Relaxed structures: PbZrO3

Biaxial strain was applied to PbZrO3 in the (001) plane. Positive strain is tensile. Indices refer to the conventional cell of the ordered crystal (Amm2). The atoms and the rest of the lattice relaxed, so that the only stress is the imposed one.

PbZrO3 (Amm2), unstable to distortion according to a learned potential, relaxed in LAK (VASP):
{"group": "Amm2", "cell": {"a": 4.174, "b": 5.954, "c": 6.088}, "sites": [["O", "2a", 0, 0, 0.5581], ["O", "4e", 0.5, 0.2361, 0.7964], ["Pb", "2a", 0, 0, 0.9502], ["Zr", "2b", 0.5, 0, 0.5059]]}

PbZrO3 (Amm2), -1.6% biaxial strain in the (001) plane, relaxed in r2SCAN (VASP):
{"group": "Amm2", "cell": {"a": 4.072, "b": 5.801, "c": 6.114}, "sites": [["O", "2a", 0, 0, 0.5624], ["O", "4e", 0.5, 0.2354, 0.7945], ["Pb", "2a", 0, 0, 0.9486], ["Zr", "2b", 0.5, 0, 0.5069]]}

PbZrO3 (Amm2), -1.6% biaxial strain in the (001) plane, relaxed in PBEsol (VASP):
{"group": "Amm2", "cell": {"a": 4.052, "b": 5.77, "c": 6.091}, "sites": [["O", "2a", 0, 0, 0.5625], ["O", "4e", 0.5, 0.2349, 0.7937], ["Pb", "2a", 0, 0, 0.95], ["Zr", "2b", 0.5, 0, 0.507]]}

PbZrO3 (Amm2), -1.6% biaxial strain in the (001) plane, relaxed in LAK (VASP):
{"group": "Amm2", "cell": {"a": 4.107, "b": 5.859, "c": 6.181}, "sites": [["O", "2a", 0, 0, 0.5617], ["O", "4e", 0.5, 0.2369, 0.7955], ["Pb", "2a", 0, 0, 0.949], ["Zr", "2b", 0.5, 0, 0.5052]]}

PbZrO3 (Amm2), -0.8% biaxial strain in the (001) plane, relaxed in r2SCAN (VASP):
{"group": "Amm2", "cell": {"a": 4.105, "b": 5.848, "c": 6.067}, "sites": [["O", "2a", 0, 0, 0.5603], ["O", "4e", 0.5, 0.2348, 0.7952], ["Pb", "2a", 0, 0, 0.949], ["Zr", "2b", 0.5, 0, 0.5073]]}

PbZrO3 (Amm2), -0.8% biaxial strain in the (001) plane, relaxed in PBEsol (VASP):
{"group": "Amm2", "cell": {"a": 4.085, "b": 5.817, "c": 6.042}, "sites": [["O", "2a", 0, 0, 0.5601], ["O", "4e", 0.5, 0.2342, 0.7945], ["Pb", "2a", 0, 0, 0.9504], ["Zr", "2b", 0.5, 0, 0.5075]]}

PbZrO3 (Amm2), -0.8% biaxial strain in the (001) plane, relaxed in LAK (VASP):
{"group": "Amm2", "cell": {"a": 4.141, "b": 5.907, "c": 6.133}, "sites": [["O", "2a", 0, 0, 0.5598], ["O", "4e", 0.5, 0.2365, 0.796], ["Pb", "2a", 0, 0, 0.9497], ["Zr", "2b", 0.5, 0, 0.5056]]}

PbZrO3 (Amm2), +0.8% biaxial strain in the (001) plane, relaxed in r2SCAN (VASP):
{"group": "Amm2", "cell": {"a": 4.171, "b": 5.943, "c": 5.978}, "sites": [["O", "2a", 0, 0, 0.5564], ["O", "4e", 0.5, 0.2338, 0.7965], ["Pb", "2a", 0, 0, 0.9495], ["Zr", "2b", 0.5, 0, 0.508]]}

PbZrO3 (Amm2), +0.8% biaxial strain in the (001) plane, relaxed in PBEsol (VASP):
{"group": "Amm2", "cell": {"a": 4.151, "b": 5.91, "c": 5.95}, "sites": [["O", "2a", 0, 0, 0.5555], ["O", "4e", 0.5, 0.233, 0.7961], ["Pb", "2a", 0, 0, 0.9509], ["Zr", "2b", 0.5, 0, 0.5083]]}

PbZrO3 (Amm2), +0.8% biaxial strain in the (001) plane, relaxed in LAK (VASP):
{"group": "Amm2", "cell": {"a": 4.207, "b": 6.002, "c": 6.044}, "sites": [["O", "2a", 0, 0, 0.5565], ["O", "4e", 0.5, 0.2358, 0.7968], ["Pb", "2a", 0, 0, 0.9507], ["Zr", "2b", 0.5, 0, 0.5061]]}

PbZrO3 (Amm2), +1.6% biaxial strain in the (001) plane, relaxed in r2SCAN (VASP):
{"group": "Amm2", "cell": {"a": 4.204, "b": 5.99, "c": 5.936}, "sites": [["O", "2a", 0, 0, 0.5548], ["O", "4e", 0.5, 0.2334, 0.7971], ["Pb", "2a", 0, 0, 0.9497], ["Zr", "2b", 0.5, 0, 0.5082]]}

PbZrO3 (Amm2), +1.6% biaxial strain in the (001) plane, relaxed in PBEsol (VASP):
{"group": "Amm2", "cell": {"a": 4.184, "b": 5.957, "c": 5.906}, "sites": [["O", "2a", 0, 0, 0.5535], ["O", "4e", 0.5, 0.2325, 0.7969], ["Pb", "2a", 0, 0, 0.9511], ["Zr", "2b", 0.5, 0, 0.5087]]}

PbZrO3 (Amm2), +1.6% biaxial strain in the (001) plane, relaxed in LAK (VASP):
{"group": "Amm2", "cell": {"a": 4.241, "b": 6.05, "c": 6.002}, "sites": [["O", "2a", 0, 0, 0.5551], ["O", "4e", 0.5, 0.2356, 0.7973], ["Pb", "2a", 0, 0, 0.9511], ["Zr", "2b", 0.5, 0, 0.5063]]}

PbZrO3 (Amm2), +1.6% biaxial strain in the (001) plane, other dimensions held, relaxed in r2SCAN (VASP):
{"group": "Amm2", "cell": {"a": 4.204, "b": 5.99, "c": 6.022}, "sites": [["O", "2a", 0, 0, 0.5569], ["O", "4e", 0.5, 0.2346, 0.7981], ["Pb", "2a", 0, 0, 0.9458], ["Zr", "2b", 0.5, 0, 0.508]]}

PbZrO3 (Amm2), +1.6% biaxial strain in the (001) plane, other dimensions held, relaxed in PBEsol (VASP):
{"group": "Amm2", "cell": {"a": 4.184, "b": 5.957, "c": 5.996}, "sites": [["O", "2a", 0, 0, 0.5557], ["O", "4e", 0.5, 0.2337, 0.7978], ["Pb", "2a", 0, 0, 0.947], ["Zr", "2b", 0.5, 0, 0.5087]]}

PbZrO3 (Amm2), +1.6% biaxial strain in the (001) plane, other dimensions held, relaxed in LAK (VASP):
{"group": "Amm2", "cell": {"a": 4.241, "b": 6.05, "c": 6.088}, "sites": [["O", "2a", 0, 0, 0.5571], ["O", "4e", 0.5, 0.2366, 0.7987], ["Pb", "2a", 0, 0, 0.947], ["Zr", "2b", 0.5, 0, 0.5056]]}
